Relaxed structures: ZnSnO3

A uniaxial stress strained ZnSnO3 along [0001]. Positive strain is tensile. The atoms and the rest of the lattice relaxed, so that the only stress is the imposed one.

ZnSnO3 (R3c), relaxed in PBEsol+D3(BJ) (VASP):
{"group": "R3c", "cell": {"a": 5.264, "c": 13.929}, "sites": [["O", "18b", 0.0353, 0.3605, 0.2862], ["Sn", "6a", 0, 0, 0.2185], ["Zn", "6a", 0, 0, 0.0011]]}

ZnSnO3 (R3c), +0.75% uniaxial strain along [0001], relaxed in r2SCAN (our DFT code):
{"group": "R3c", "cell": {"a": 5.26, "c": 14.127}, "sites": [["O", "18b", 0.0358, 0.3568, 0.2871], ["Sn", "6a", 0, 0, 0.217], ["Zn", "6a", 0, 0, 0.4999]]}

ZnSnO3 (R3c), +0.75% uniaxial strain along [0001], relaxed in PBEsol (our DFT code):
{"group": "R3c", "cell": {"a": 5.268, "c": 14.115}, "sites": [["O", "18b", 0.0092, 0.3074, 0.3802], ["Sn", "6a", 0, 0, 0.2822], ["Zn", "6a", 0, 0, 0.4991]]}

ZnSnO3 (R3c), +0.75% uniaxial strain along [0001], relaxed in PBEsol+D3(BJ) (VASP):
{"group": "R3c", "cell": {"a": 5.254, "c": 14.033}, "sites": [["O", "18b", 0.0082, 0.3063, 0.3805], ["Sn", "6a", 0, 0, 0.2819], ["Zn", "6a", 0, 0, 0.4984]]}

ZnSnO3 (R3c), +1.5% uniaxial strain along [0001], relaxed in r2SCAN (our DFT code):
{"group": "R3c", "cell": {"a": 5.249, "c": 14.232}, "sites": [["O", "18b", 0.0126, 0.3101, 0.3796], ["Sn", "6a", 0, 0, 0.2833], ["Zn", "6a", 0, 0, 0.4996]]}

ZnSnO3 (R3c), +1.5% uniaxial strain along [0001], relaxed in PBEsol (our DFT code):
{"group": "R3c", "cell": {"a": 5.258, "c": 14.22}, "sites": [["O", "18b", 0.0094, 0.3076, 0.3802], ["Sn", "6a", 0, 0, 0.2826], ["Zn", "6a", 0, 0, 0.4986]]}

ZnSnO3 (R3c), +1.5% uniaxial strain along [0001], relaxed in PBEsol+D3(BJ) (VASP):
{"group": "R3c", "cell": {"a": 5.243, "c": 14.138}, "sites": [["O", "18b", 0.0352, 0.3602, 0.2861], ["Sn", "6a", 0, 0, 0.2177], ["Zn", "6a", 0, 0, 0.0021]]}

ZnSnO3 (R3c), +2.25% uniaxial strain along [0001], relaxed in r2SCAN (our DFT code):
{"group": "R3c", "cell": {"a": 5.239, "c": 14.337}, "sites": [["O", "18b", 0.0358, 0.3564, 0.287], ["Sn", "6a", 0, 0, 0.2164], ["Zn", "6a", 0, 0, 0.0008]]}

ZnSnO3 (R3c), +2.25% uniaxial strain along [0001], relaxed in PBEsol (our DFT code):
{"group": "R3c", "cell": {"a": 5.247, "c": 14.325}, "sites": [["O", "18b", 0.0096, 0.3078, 0.3802], ["Sn", "6a", 0, 0, 0.2829], ["Zn", "6a", 0, 0, 0.4982]]}

ZnSnO3 (R3c), +2.25% uniaxial strain along [0001], relaxed in PBEsol+D3(BJ) (VASP):
{"group": "R3c", "cell": {"a": 5.233, "c": 14.242}, "sites": [["O", "18b", 0.0086, 0.3067, 0.3806], ["Sn", "6a", 0, 0, 0.2827], ["Zn", "6a", 0, 0, 0.4974]]}

ZnSnO3 (R3c), +2.25% uniaxial strain along [0001], relaxed in r2SCAN+D3(BJ)-ATM (our DFT code):
{"group": "R3c", "cell": {"a": 5.231, "c": 14.302}, "sites": [["O", "18b", 0.0357, 0.3567, 0.2869], ["Sn", "6a", 0, 0, 0.2165], ["Zn", "6a", 0, 0, 0.0011]]}

ZnSnO3 (R3c), +2.25% uniaxial strain along [0001], other dimensions held, relaxed in r2SCAN (our DFT code):
{"group": "R3c", "cell": {"a": 5.27, "c": 14.337}, "sites": [["O", "18b", 0.0133, 0.3107, 0.3794], ["Sn", "6a", 0, 0, 0.2835], ["Zn", "6a", 0, 0, 0]]}

ZnSnO3 (R3c), +2.25% uniaxial strain along [0001], other dimensions held, relaxed in PBEsol (our DFT code):
{"group": "R3c", "cell": {"a": 5.278, "c": 14.325}, "sites": [["O", "18b", 0.0101, 0.3081, 0.38], ["Sn", "6a", 0, 0, 0.2828], ["Zn", "6a", 0, 0, 0.4989]]}

ZnSnO3 (R3c), +2.25% uniaxial strain along [0001], other dimensions held, relaxed in PBEsol+D3(BJ) (VASP):
{"group": "R3c", "cell": {"a": 5.264, "c": 14.242}, "sites": [["O", "18b", 0.0091, 0.307, 0.3804], ["Sn", "6a", 0, 0, 0.2826], ["Zn", "6a", 0, 0, 0.498]]}
